Relaxed structures: CaMnFeSi2

Films of CaMnFeSi2 with (100) faces were cut to different thicknesses. Each has the bulk's composition, and bare surfaces. The in-plane lattice was held at the bulk's, and all atoms relaxed.

The (100) surface of CaMnFeSi2 (I-4m2), 3.8 Å film, spin-polarized, relaxed in r2SCAN:
10
Lattice="3.8674 0 0 0 10.5707 0 0 0 14.9223" pbc="T T F"
Mn 0 2.472 6.053
Si 1.934 0.967 6.153
Ca 1.934 5.675 6.509
Si 1.934 9.193 6.789
Fe 0 8.119 7.332
Fe 1.934 2.834 7.59
Si 0 3.908 8.133
Ca 0 0.39 8.413
Si 0 6.253 8.769
Mn 1.934 7.757 8.869

The (100) surface of CaMnFeSi2 (I-4m2), 3.8 Å film, spin-polarized, relaxed in PBEsol:
10
Lattice="3.8459 0 0 0 10.2588 0 0 0 14.9223" pbc="T T F"
Si 1.923 0.955 6.083
Mn 0 2.434 6.085
Ca 1.923 5.525 6.558
Si 1.923 8.882 6.774
Fe 0 7.852 7.389
Fe 1.923 2.722 7.533
Si 0 3.752 8.148
Ca 0 0.396 8.364
Si 0 6.084 8.839
Mn 1.923 7.563 8.837

The (100) surface of CaMnFeSi2 (I-4m2), 5.8 Å film, spin-polarized, relaxed in r2SCAN:
15
Lattice="3.8674 0 0 0 10.5707 0 0 0 16.8446" pbc="T T F"
Si 1.934 1.201 6.376
Ca 1.934 5.394 6.416
Si 1.934 9.265 6.374
Mn 0 2.536 6.623
Fe 0 8.098 6.758
Fe 1.934 2.588 8.422
Si 0 4.103 8.422
Si 0 6.456 8.422
Mn 1.934 7.895 8.422
Ca 0 10.535 8.422
Fe 0 8.098 10.087
Mn 0 2.536 10.221
Ca 1.934 5.394 10.428
Si 1.934 1.201 10.469
Si 1.934 9.265 10.471

The (100) surface of CaMnFeSi2 (I-4m2), 5.8 Å film, spin-polarized, relaxed in PBEsol:
15
Lattice="3.8459 0 0 0 10.2588 0 0 0 16.8446" pbc="T T F"
Ca 1.923 5.225 6.419
Si 1.923 8.96 6.406
Si 1.923 1.212 6.456
Mn 0 2.476 6.661
Fe 0 7.819 6.821
Fe 1.923 2.576 8.422
Si 0 3.93 8.422
Si 0 6.269 8.422
Mn 1.923 7.664 8.422
Ca 0 10.246 8.422
Fe 0 7.819 10.023
Mn 0 2.476 10.184
Si 1.923 1.212 10.388
Ca 1.923 5.225 10.426
Si 1.923 8.96 10.438

The (100) surface of CaMnFeSi2 (I-4m2), 7.7 Å film, spin-polarized, relaxed in r2SCAN:
20
Lattice="3.8674 0 0 0 10.5707 0 0 0 18.7668" pbc="T T F"
Si 1.934 1.199 6.348
Ca 1.934 5.444 6.43
Si 1.934 9.228 6.374
Mn 0 2.541 6.542
Fe 0 8.073 6.781
Ca 0 10.539 8.334
Fe 1.934 2.624 8.391
Si 0 4.082 8.358
Si 0 6.488 8.495
Mn 1.934 7.921 8.494
Si 1.934 1.202 10.272
Mn 0 2.636 10.273
Ca 1.934 5.254 10.433
Fe 0 7.91 10.376
Si 1.934 9.367 10.409
Fe 1.934 2.788 11.985
Mn 1.934 7.826 12.225
Ca 0 0.159 12.337
Si 0 3.943 12.393
Si 0 6.484 12.419

The (100) surface of CaMnFeSi2 (I-4m2), 7.7 Å film, spin-polarized, relaxed in PBEsol:
20
Lattice="3.8459 0 0 0 10.2588 0 0 0 18.7668" pbc="T T F"
Si 1.923 1.215 6.422
Si 1.923 8.944 6.421
Ca 1.923 5.254 6.523
Mn 0 2.51 6.634
Fe 0 7.774 6.841
Ca 0 10.24 8.319
Fe 1.923 2.592 8.368
Mn 1.923 7.661 8.444
Si 0 3.902 8.481
Si 0 6.331 8.582
Si 1.923 1.201 10.185
Mn 0 2.531 10.323
Si 1.923 9.031 10.286
Ca 1.923 5.111 10.448
Fe 0 7.722 10.399
Fe 1.923 2.645 11.926
Mn 1.923 7.639 12.133
Ca 0 0.125 12.244
Si 0 3.815 12.345
Si 0 6.345 12.344
